Relaxed structures: TaCo2

A uniaxial stress strained TaCo2 along [11-20]. Positive strain is tensile. The atoms and the rest of the lattice relaxed, so that the only stress is the imposed one.

TaCo2 (P63/mmc), +1.5% uniaxial strain along [11-20], relaxed in r2SCAN (VASP):
{"group": "Cmcm", "cell": {"a": 4.782, "b": 8.123, "c": 7.678}, "sites": [["Co", "4a", 0, 0, 0], ["Co", "4c", 0, 0.1683, 0.25], ["Co", "8g", 0.2492, 0.4169, 0.25], ["Ta", "8f", 0, 0.3329, 0.5663]]}

TaCo2 (P63/mmc), +1.5% uniaxial strain along [11-20], relaxed in PBEsol (VASP):
{"group": "Cmcm", "cell": {"a": 4.764, "b": 8.092, "c": 7.631}, "sites": [["Co", "4a", 0, 0, 0], ["Co", "4c", 0, 0.1688, 0.25], ["Co", "8g", 0.2486, 0.417, 0.25], ["Ta", "8f", 0, 0.3328, 0.5653]]}

TaCo2 (P63/mmc), +3% uniaxial strain along [11-20], relaxed in r2SCAN (VASP):
{"group": "Cmcm", "cell": {"a": 4.853, "b": 8.089, "c": 7.651}, "sites": [["Co", "4a", 0, 0, 0], ["Co", "4c", 0, 0.1692, 0.25], ["Co", "8g", 0.2494, 0.4176, 0.25], ["Ta", "8f", 0, 0.3323, 0.5656]]}

TaCo2 (P63/mmc), +3% uniaxial strain along [11-20], relaxed in PBEsol (VASP):
{"group": "Cmcm", "cell": {"a": 4.834, "b": 8.057, "c": 7.604}, "sites": [["Co", "4a", 0, 0, 0], ["Co", "4c", 0, 0.1699, 0.25], ["Co", "8g", 0.2486, 0.4178, 0.25], ["Ta", "8f", 0, 0.3322, 0.5648]]}

TaCo2 (P63/mmc), +4.5% uniaxial strain along [11-20], relaxed in r2SCAN (VASP):
{"group": "Cmcm", "cell": {"a": 4.923, "b": 8.056, "c": 7.625}, "sites": [["Co", "4a", 0, 0, 0], ["Co", "4c", 0, 0.1702, 0.25], ["Co", "8g", 0.2495, 0.4182, 0.25], ["Ta", "8f", 0, 0.3316, 0.5649]]}

TaCo2 (P63/mmc), +4.5% uniaxial strain along [11-20], relaxed in PBEsol (VASP):
{"group": "Cmcm", "cell": {"a": 4.905, "b": 8.023, "c": 7.579}, "sites": [["Co", "4a", 0, 0, 0], ["Co", "4c", 0, 0.1709, 0.25], ["Co", "8g", 0.2484, 0.4186, 0.25], ["Ta", "8f", 0, 0.3316, 0.5642]]}

TaCo2 (P63/mmc), +4.5% uniaxial strain along [11-20], other dimensions held, relaxed in r2SCAN (VASP):
{"group": "Cmcm", "cell": {"a": 4.923, "b": 8.16, "c": 7.706}, "sites": [["Co", "4a", 0, 0, 0], ["Co", "4c", 0, 0.1694, 0.25], ["Co", "8g", 0.2498, 0.4178, 0.25], ["Ta", "8f", 0, 0.332, 0.5654]]}

TaCo2 (P63/mmc), +4.5% uniaxial strain along [11-20], other dimensions held, relaxed in PBEsol (VASP):
{"group": "Cmcm", "cell": {"a": 4.905, "b": 8.129, "c": 7.659}, "sites": [["Co", "4a", 0, 0, 0], ["Co", "4c", 0, 0.1701, 0.25], ["Co", "8g", 0.2487, 0.4181, 0.25], ["Ta", "8f", 0, 0.3319, 0.5646]]}
